Relaxed structures: Tl3VSe4

In Tl3VSe4, every V atom was replaced by Nb or Ta. Each began in the structure of Tl3VSe4, and the atoms and the lattice relaxed within its symmetry.

Tl3VSe4 (I-43m), relaxed in revTPSS (VASP):
{"group": "I-43m", "cell": {"a": 7.743}, "sites": [["Se", "8c", 0.1708, 0.1708, 0.8292], ["Tl", "6b", 0, 0, 0.5], ["V", "2a", 0, 0, 0]]}

Tl3NbSe4 (I-43m), relaxed in revTPSS (VASP):
{"group": "I-43m", "cell": {"a": 7.877}, "sites": [["Nb", "2a", 0, 0, 0], ["Se", "8c", 0.1772, 0.1772, 0.8228], ["Tl", "6b", 0, 0, 0.5]]}

Tl3TaSe4 (I-43m), relaxed in PBEsol (VASP):
{"group": "I-43m", "cell": {"a": 7.811}, "sites": [["Se", "8c", 0.1773, 0.1773, 0.8227], ["Ta", "2a", 0, 0, 0], ["Tl", "6b", 0, 0, 0.5]]}

Tl3TaSe4 (I-43m), relaxed in revTPSS (VASP):
{"group": "I-43m", "cell": {"a": 7.895}, "sites": [["Se", "8c", 0.1759, 0.1759, 0.8241], ["Ta", "2a", 0, 0, 0], ["Tl", "6b", 0, 0, 0.5]]}

Tl3TaSe4 (I-43m), held on the lattice of Tl3VSe4, relaxed in PBEsol (VASP):
{"group": "I-43m", "cell": {"a": 7.659}, "sites": [["Se", "8c", 0.1805, 0.1805, 0.8195], ["Ta", "2a", 0, 0, 0], ["Tl", "6b", 0, 0, 0.5]]}

Tl3TaSe4 (I-43m), held on the lattice of Tl3VSe4, relaxed in PBE (GPAW):
{"group": "I-43m", "cell": {"a": 7.89}, "sites": [["Se", "8c", 0.1765, 0.1765, 0.8235], ["Ta", "2a", 0, 0, 0], ["Tl", "6b", 0, 0, 0.5]]}

Tl3TaSe4 (I-43m), held on the lattice of Tl3VSe4, relaxed in revTPSS (VASP):
{"group": "I-43m", "cell": {"a": 7.742}, "sites": [["Se", "8c", 0.1791, 0.1791, 0.8209], ["Ta", "2a", 0, 0, 0], ["Tl", "6b", 0, 0, 0.5]]}
